Relaxed structures: Co2PtCu4Al3

One point defect at a time was put into Co2PtCu4Al3: Pt-on-Al antisite (11-fold site); Co vacancy (11-fold site); Cu-on-Co antisite (11-fold site). The perfect cell has 30 atoms. Its lattice was held, and the atoms relaxed.

Co2PtCu4Al3 (P3m1), spin-polarized, relaxed in PBEsol:
{"group": "P3m1", "cell": {"a": 4.014, "c": 9.783}, "sites": [["Al", "1a", 0, 0, 0.3065], ["Al", "1b", "1/3", "2/3", 0.1536], ["Al", "1c", "2/3", "1/3", 0.6818], ["Co", "1b", "1/3", "2/3", 0.6582], ["Co", "1c", "2/3", "1/3", 0.9708], ["Cu", "1a", 0, 0, 0.0603], ["Cu", "1a", 0, 0, 0.5438], ["Cu", "1b", "1/3", "2/3", 0.4156], ["Cu", "1b", "1/3", "2/3", 0.9093], ["Pt", "1a", 0, 0, 0.8001]]}

Co2PtCu4Al3 (P3m1), spin-polarized, relaxed in r2SCAN+rVV10:
{"group": "P3m1", "cell": {"a": 4.046, "c": 9.969}, "sites": [["Al", "1a", 0, 0, 0.6969], ["Al", "1b", "1/3", "2/3", 0.8465], ["Al", "1c", "2/3", "1/3", 0.2883], ["Co", "1b", "1/3", "2/3", 0.3578], ["Co", "1c", "2/3", "1/3", 0.0225], ["Cu", "1a", 0, 0, 0.4592], ["Cu", "1a", 0, 0, 0.9399], ["Cu", "1b", "1/3", "2/3", 0.0912], ["Cu", "1b", "1/3", "2/3", 0.5959], ["Pt", "1a", 0, 0, 0.2017]]}

A neutral Pt-on-Al antisite (11-fold site) in Co2PtCu4Al3 (P3m1), 30-atom cell, spin-polarized, relaxed in r2SCAN:
{"group": "P31m", "cell": {"a": 7.035, "c": 9.999}, "sites": [["Al", "2b", "1/3", "2/3", 0.1536], ["Al", "3c", 0, 0.3086, 0.2983], ["Al", "3c", 0, 0.6663, 0.7124], ["Co", "1a", 0, 0, 0.653], ["Co", "2b", "1/3", "2/3", 0.6393], ["Co", "3c", 0, 0.6695, 0.9791], ["Cu", "1a", 0, 0, 0.4231], ["Cu", "1a", 0, 0, 0.9081], ["Cu", "2b", "1/3", "2/3", 0.4], ["Cu", "2b", "1/3", "2/3", 0.9084], ["Cu", "3c", 0, 0.3354, 0.5385], ["Cu", "3c", 0, 0.3395, 0.0566], ["Pt", "1a", 0, 0, 0.1669], ["Pt", "3c", 0, 0.3341, 0.7972]]}

A neutral Pt-on-Al antisite (11-fold site) in Co2PtCu4Al3 (P3m1), 30-atom cell, spin-polarized, relaxed in PBEsol:
{"group": "P31m", "cell": {"a": 6.953, "c": 9.783}, "sites": [["Al", "2b", "1/3", "2/3", 0.1545], ["Al", "3c", 0, 0.3078, 0.3022], ["Al", "3c", 0, 0.6673, 0.6801], ["Co", "1a", 0, 0, 0.6684], ["Co", "2b", "1/3", "2/3", 0.6554], ["Co", "3c", 0, 0.6665, 0.9704], ["Cu", "1a", 0, 0, 0.436], ["Cu", "1a", 0, 0, 0.9136], ["Cu", "2b", "1/3", "2/3", 0.4116], ["Cu", "2b", "1/3", "2/3", 0.9085], ["Cu", "3c", 0, 0.3378, 0.0569], ["Cu", "3c", 0, 0.3392, 0.5418], ["Pt", "1a", 0, 0, 0.1715], ["Pt", "3c", 0, 0.3343, 0.7988]]}

A neutral Pt-on-Al antisite (11-fold site) in Co2PtCu4Al3 (P3m1), 30-atom cell, spin-polarized, relaxed in r2SCAN+rVV10:
{"group": "P31m", "cell": {"a": 7.008, "c": 9.969}, "sites": [["Al", "2b", "1/3", "2/3", 0.154], ["Al", "3c", 0, 0.3089, 0.2987], ["Al", "3c", 0, 0.6667, 0.7107], ["Co", "1a", 0, 0, 0.6528], ["Co", "2b", "1/3", "2/3", 0.64], ["Co", "3c", 0, 0.6698, 0.9785], ["Cu", "1a", 0, 0, 0.423], ["Cu", "1a", 0, 0, 0.9075], ["Cu", "2b", "1/3", "2/3", 0.401], ["Cu", "2b", "1/3", "2/3", 0.9086], ["Cu", "3c", 0, 0.3354, 0.5389], ["Cu", "3c", 0, 0.3398, 0.0567], ["Pt", "1a", 0, 0, 0.166], ["Pt", "3c", 0, 0.3344, 0.7977]]}

A neutral Co vacancy (11-fold site) in Co2PtCu4Al3 (P3m1), 30-atom cell, spin-polarized, relaxed in r2SCAN:
{"group": "P31m", "cell": {"a": 7.035, "c": 9.999}, "sites": [["Al", "1a", 0, 0, 0.1498], ["Al", "2b", "1/3", "2/3", 0.1559], ["Al", "3c", 0, 0.3305, 0.3041], ["Al", "3c", 0, 0.6916, 0.7029], ["Co", "2b", "1/3", "2/3", 0.647], ["Co", "3c", 0, 0.6703, 0.9745], ["Cu", "1a", 0, 0, 0.4112], ["Cu", "1a", 0, 0, 0.8987], ["Cu", "2b", "1/3", "2/3", 0.4063], ["Cu", "2b", "1/3", "2/3", 0.9124], ["Cu", "3c", 0, 0.3348, 0.0602], ["Cu", "3c", 0, 0.349, 0.5412], ["Pt", "3c", 0, 0.3436, 0.7967]]}

A neutral Co vacancy (11-fold site) in Co2PtCu4Al3 (P3m1), 30-atom cell, spin-polarized, relaxed in PBEsol:
{"group": "P31m", "cell": {"a": 6.953, "c": 9.783}, "sites": [["Al", "1a", 0, 0, 0.1204], ["Al", "2b", "1/3", "2/3", 0.162], ["Al", "3c", 0, 0.3119, 0.3072], ["Al", "3c", 0, 0.6969, 0.6835], ["Co", "2b", "1/3", "2/3", 0.6623], ["Co", "3c", 0, 0.6828, 0.9671], ["Cu", "1a", 0, 0, 0.4433], ["Cu", "1a", 0, 0, 0.8673], ["Cu", "2b", "1/3", "2/3", 0.4164], ["Cu", "2b", "1/3", "2/3", 0.9185], ["Cu", "3c", 0, 0.3462, 0.0612], ["Cu", "3c", 0, 0.3534, 0.5443], ["Pt", "3c", 0, 0.3488, 0.8009]]}

A neutral Co vacancy (11-fold site) in Co2PtCu4Al3 (P3m1), 30-atom cell, spin-polarized, relaxed in r2SCAN+rVV10:
{"group": "P31m", "cell": {"a": 7.008, "c": 9.969}, "sites": [["Al", "1a", 0, 0, 0.1493], ["Al", "2b", "1/3", "2/3", 0.1565], ["Al", "3c", 0, 0.3295, 0.3046], ["Al", "3c", 0, 0.6942, 0.6997], ["Co", "2b", "1/3", "2/3", 0.6479], ["Co", "3c", 0, 0.671, 0.9737], ["Cu", "1a", 0, 0, 0.4148], ["Cu", "1a", 0, 0, 0.8971], ["Cu", "2b", "1/3", "2/3", 0.4075], ["Cu", "2b", "1/3", "2/3", 0.9129], ["Cu", "3c", 0, 0.3352, 0.0601], ["Cu", "3c", 0, 0.3483, 0.5417], ["Pt", "3c", 0, 0.3448, 0.7972]]}

A neutral Cu-on-Co antisite (11-fold site) in Co2PtCu4Al3 (P3m1), 30-atom cell, spin-polarized, relaxed in r2SCAN:
{"group": "P31m", "cell": {"a": 7.035, "c": 9.999}, "sites": [["Al", "1a", 0, 0, 0.1573], ["Al", "2b", "1/3", "2/3", 0.1523], ["Al", "3c", 0, 0.3342, 0.3032], ["Al", "3c", 0, 0.662, 0.7105], ["Co", "2b", "1/3", "2/3", 0.6414], ["Co", "3c", 0, 0.6629, 0.9765], ["Cu", "1a", 0, 0, 0.4066], ["Cu", "1a", 0, 0, 0.6492], ["Cu", "1a", 0, 0, 0.9154], ["Cu", "2b", "1/3", "2/3", 0.4033], ["Cu", "2b", "1/3", "2/3", 0.9064], ["Cu", "3c", 0, 0.331, 0.0602], ["Cu", "3c", 0, 0.3362, 0.5405], ["Pt", "3c", 0, 0.3286, 0.7975]]}

A neutral Cu-on-Co antisite (11-fold site) in Co2PtCu4Al3 (P3m1), 30-atom cell, spin-polarized, relaxed in PBEsol:
{"group": "P31m", "cell": {"a": 6.953, "c": 9.783}, "sites": [["Al", "1a", 0, 0, 0.1525], ["Al", "2b", "1/3", "2/3", 0.1511], ["Al", "3c", 0, 0.3351, 0.3053], ["Al", "3c", 0, 0.6605, 0.6921], ["Co", "2b", "1/3", "2/3", 0.6558], ["Co", "3c", 0, 0.6656, 0.9729], ["Cu", "1a", 0, 0, 0.4071], ["Cu", "1a", 0, 0, 0.6515], ["Cu", "1a", 0, 0, 0.9115], ["Cu", "2b", "1/3", "2/3", 0.4136], ["Cu", "2b", "1/3", "2/3", 0.9068], ["Cu", "3c", 0, 0.3331, 0.0603], ["Cu", "3c", 0, 0.3376, 0.5429], ["Pt", "3c", 0, 0.3282, 0.8009]]}

A neutral Cu-on-Co antisite (11-fold site) in Co2PtCu4Al3 (P3m1), 30-atom cell, spin-polarized, relaxed in r2SCAN+rVV10:
{"group": "P31m", "cell": {"a": 7.008, "c": 9.969}, "sites": [["Al", "1a", 0, 0, 0.1574], ["Al", "2b", "1/3", "2/3", 0.1523], ["Al", "3c", 0, 0.3343, 0.3034], ["Al", "3c", 0, 0.6621, 0.7089], ["Co", "2b", "1/3", "2/3", 0.6418], ["Co", "3c", 0, 0.6629, 0.976], ["Cu", "1a", 0, 0, 0.4073], ["Cu", "1a", 0, 0, 0.6495], ["Cu", "1a", 0, 0, 0.9153], ["Cu", "2b", "1/3", "2/3", 0.4041], ["Cu", "2b", "1/3", "2/3", 0.9063], ["Cu", "3c", 0, 0.3309, 0.06], ["Cu", "3c", 0, 0.3358, 0.5408], ["Pt", "3c", 0, 0.3286, 0.798]]}
